Monoclinic Rb2CaMn2Te4 from first principles

Rb2CaMn2Te4 was derived from Cs2CaCd2Te4 (C2/m) by replacing Cd by Mn, then replacing Cs by Rb.

How was it computed?
The geometry is from r2SCAN (VASP, 500 eV cutoff) under symmetry constraints. Single-point runs followed with the hybrid HSE06 (VASP). Values from PBEsol (VASP) follow a separate relaxation.

Computing times, on virtual CPUs of a shared Intel Xeon server
Method | k-points | One run
r2SCAN (VASP) | 6×3×6 | not given
r2SCAN (GPAW) | 6×3×6 | 14 min on 8 CPUs
PBEsol (VASP) | 6×3×6 | not given
HSE06 (VASP) | 3×2×3 | not given
PBEsol+DMFT (w2dynamics) | 8×4×8 | not given
One run is the wall time to compute the 9-atom cell from scratch, at fixed geometry with those k-points, plus any analysis of its bands, orbitals and charges, which differs between methods. DMFT's k-points and times are for primitive cells, which can have fewer atoms, and one run covers its bands and all the iterations of its loop.

Spin-orbit coupling is left out of the properties listed below, though the crystal holds Te. The formation energy's elemental references include antiferromagnetic fcc Mn. Bulk Rb2CaMn2Te4 was computed with one antiparallel order, which can lower its symmetry. At its relaxed geometry under PBEsol, the parallel order ends about 320 meV per magnetic atom higher, and no other order was tried.

Where are the atoms?
Monoclinic, C2/m (No. 12), with a = 17.056 Å, b = 4.518 Å, c = 8.734 Å, β = 109.5°
Ca 2c (0, 0, 1/2)
Mn 4i (0.3229, 0, 0.522)
Te 4i (0.2058, 0, 0.677), 4i (0.5224, 0, 0.264)
Rb 4i (0.1244, 0, 0.046)

Mn has 4 Te at 2.67 to 2.79 Å.

What does the calculation predict?
Property | Method and value
Band gap (eV) | r2SCAN gives 1.92, HSE06 gives 2.79, PBEsol gives 1.03
Formation energy (eV/atom) | r2SCAN gives −1.204, PBEsol gives −0.802
Volume per atom (Å³) | r2SCAN gives 35.25, PBEsol gives 32.82
Harmonic-mean electron mass (m_e) | PBEsol gives 3.491
Harmonic-mean hole mass (m_e) | PBEsol gives 0.65

In r2SCAN the gap is indirect; the valence edge is mainly Te p and Mn d; the conduction edge is mainly Mn d. Dynamical mean-field theory (PBEsol+DMFT in w2dynamics; U = 6 eV and J = 0.76 eV on Mn d; a static U of 2 eV on Te p) describes the paramagnet at 600 K. Such results depend on U and J, and a gap is typically 0.6 eV off. The paramagnet is an insulator, whose states are 17% Mn d just below the gap and 21% just above. It has a gap of about 2.5 eV and unscreened d moments of up to 4.8 μB.

What is known of its stability?
At 0 K, the machine-learned potential PET-OMat-S finds no imaginary vibration in a supercell of 72 atoms.